Relaxed structures: Ga4Sb3P

In Ga4Sb3P, every Sb atom was replaced by As or Bi. Each began in the structure of Ga4Sb3P, and the atoms and the lattice relaxed within its symmetry.

Ga4Bi3P (P-43m), relaxed in PBE (VASP):
{"group": "P-43m", "cell": {"a": 6.21}, "sites": [["Bi", "3d", 0, 0, 0.5], ["Ga", "4e", 0.2691, 0.2691, 0.7309], ["P", "1b", 0.5, 0.5, 0.5]]}

Ga4Bi3P (P-43m), held on the lattice of Ga4Sb3P, relaxed in PBE (VASP):
{"group": "P-43m", "cell": {"a": 6.037}, "sites": [["Bi", "3d", 0, 0, 0.5], ["Ga", "4e", 0.2694, 0.2694, 0.7306], ["P", "1b", 0.5, 0.5, 0.5]]}
